Relaxed structures: Sr2UCdO6

In Sr2UCdO6, every U atom was replaced by Mo, W or Re. Each began in the structure of Sr2UCdO6, and the atoms and the lattice relaxed within its symmetry.

Sr2UCdO6 (Fm-3m), unstable to distortion according to a learned potential, relaxed in r2SCAN:
{"group": "Fm-3m", "cell": {"a": 8.533}, "sites": [["Cd", "4b", 0, 0, 0.5], ["O", "24e", 0, 0, 0.2413], ["Sr", "8c", 0.25, 0.25, 0.25], ["U", "4a", 0, 0, 0]]}

Sr2UCdO6 (Fm-3m), unstable to distortion according to a learned potential, relaxed in r2SCAN+D3(BJ):
{"group": "Fm-3m", "cell": {"a": 8.506}, "sites": [["Cd", "4b", 0, 0, 0.5], ["O", "24e", 0, 0, 0.2416], ["Sr", "8c", 0.25, 0.25, 0.25], ["U", "4a", 0, 0, 0]]}

Sr2MoCdO6 (Fm-3m), unstable to distortion according to a learned potential, relaxed in PBEsol:
{"group": "Fm-3m", "cell": {"a": 8.18}, "sites": [["Cd", "4b", 0, 0, 0.5], ["Mo", "4a", 0, 0, 0], ["O", "24e", 0, 0, 0.2322], ["Sr", "8c", 0.25, 0.25, 0.25]]}

Sr2MoCdO6 (Fm-3m), unstable to distortion according to a learned potential, relaxed in r2SCAN+D3(BJ):
{"group": "Fm-3m", "cell": {"a": 8.185}, "sites": [["Cd", "4b", 0, 0, 0.5], ["Mo", "4a", 0, 0, 0], ["O", "24e", 0, 0, 0.232], ["Sr", "8c", 0.25, 0.25, 0.25]]}

Sr2WCdO6 (Fm-3m), unstable to distortion according to a learned potential, relaxed in r2SCAN+D3(BJ):
{"group": "Fm-3m", "cell": {"a": 8.202}, "sites": [["Cd", "4b", 0, 0, 0.5], ["O", "24e", 0, 0, 0.2322], ["Sr", "8c", 0.25, 0.25, 0.25], ["W", "4a", 0, 0, 0]]}

Sr2ReCdO6 (Fm-3m), spin-polarized, unstable to distortion according to a learned potential, relaxed in r2SCAN:
{"group": "Fm-3m", "cell": {"a": 8.204}, "sites": [["Cd", "4b", 0, 0, 0.5], ["O", "24e", 0, 0, 0.2318], ["Re", "4a", 0, 0, 0], ["Sr", "8c", 0.25, 0.25, 0.25]]}

Sr2ReCdO6 (Fm-3m), spin-polarized, unstable to distortion according to a learned potential, relaxed in PBEsol:
{"group": "Fm-3m", "cell": {"a": 8.174}, "sites": [["Cd", "4b", 0, 0, 0.5], ["O", "24e", 0, 0, 0.2323], ["Re", "4a", 0, 0, 0], ["Sr", "8c", 0.25, 0.25, 0.25]]}

Sr2ReCdO6 (Fm-3m), spin-polarized, unstable to distortion according to a learned potential, relaxed in r2SCAN+D3(BJ):
{"group": "Fm-3m", "cell": {"a": 8.179}, "sites": [["Cd", "4b", 0, 0, 0.5], ["O", "24e", 0, 0, 0.2321], ["Re", "4a", 0, 0, 0], ["Sr", "8c", 0.25, 0.25, 0.25]]}

Sr2MoCdO6 (Fm-3m), held on the lattice of Sr2UCdO6, relaxed in r2SCAN:
{"group": "Fm-3m", "cell": {"a": 8.533}, "sites": [["Cd", "4b", 0, 0, 0.5], ["Mo", "4a", 0, 0, 0], ["O", "24e", 0, 0, 0.2274], ["Sr", "8c", 0.25, 0.25, 0.25]]}

Sr2MoCdO6 (Fm-3m), held on the lattice of Sr2UCdO6, relaxed in PBEsol:
{"group": "Fm-3m", "cell": {"a": 8.495}, "sites": [["Cd", "4b", 0, 0, 0.5], ["Mo", "4a", 0, 0, 0], ["O", "24e", 0, 0, 0.228], ["Sr", "8c", 0.25, 0.25, 0.25]]}

Sr2MoCdO6 (Fm-3m), held on the lattice of Sr2UCdO6, relaxed in r2SCAN+D3(BJ):
{"group": "Fm-3m", "cell": {"a": 8.506}, "sites": [["Cd", "4b", 0, 0, 0.5], ["Mo", "4a", 0, 0, 0], ["O", "24e", 0, 0, 0.2278], ["Sr", "8c", 0.25, 0.25, 0.25]]}
